Computed properties of CuCd2ScS4 (I-42m)

This crystal was modelled from CuZn2GaS4 (I-42m) by replacing Ga by Sc, then replacing Zn by Cd.

Quantum ESPRESSO relaxed the cell in PBEsol, with GBRV 1.5 ultrasoft PBEsol pseudopotentials, cutoffs of 45 Ry for the orbitals and 360 Ry for the density, and Gaussian smearing of 0.02 eV. That geometry also served for SCAN (VASP). A copy was also relaxed with the machine-learned potential PET-OMat-S+D3(BJ) and PBE (GPAW).

Computing times, on virtual CPUs of a shared server
Method | k-points | One run
PBEsol (Quantum ESPRESSO) | 6×6×6 | 2.6 min on 6 CPUs
PBE (GPAW) | 6×6×6 | not given
SCAN (VASP) | 6×6×6 | not given
PET-OMat-S+D3(BJ) | n/a | under 1 s on 1 CPU
One run is the wall time to compute the 8-atom cell from scratch, at fixed geometry with those k-points, plus any analysis of its bands, orbitals and charges, which differs between methods.

The formation energy's elemental references include the S8 molecule. In PBEsol, the valence edge lies off the points of symmetry and was only roughly located, which at times puts the hole mass 10% or more off.

Band gap (eV): PBEsol gives 1.35, SCAN gives 1.74, PBE gives 1.28
Formation energy (eV/atom): PBEsol gives −0.886, PET-OMat-S+D3(BJ) gives −0.928, PBE gives −0.901
Volume per atom (Å³): PBEsol gives 22.42, PET-OMat-S+D3(BJ) gives 22.66, PBE gives 23.50
Bulk modulus (GPa): PET-OMat-S+D3(BJ) gives 68
Harmonic-mean electron mass (m_e): PBEsol gives 0.300
Harmonic-mean hole mass (m_e): PBEsol gives 1.92

In PBEsol the gap is indirect; the valence edge is mainly Cu d and S p; the conduction edge is mainly Cd s and S s.

At 0 K, PBEsol in the program GPAW finds no imaginary vibration at the zone centre.

The crystal is tetragonal, I-42m (No. 121), with a = 5.619 Å, c = 11.361 Å. Its sites are S 8i (0.239, 0.239, 0.3862); Cu 2b (0, 0, 1/2); Cd 4d (0, 1/2, 1/4); Sc 2a (0, 0, 0). Sc has 4 S at 2.45 Å; Cd has 4 S at 2.52 Å; Cu has 4 S at 2.29 Å.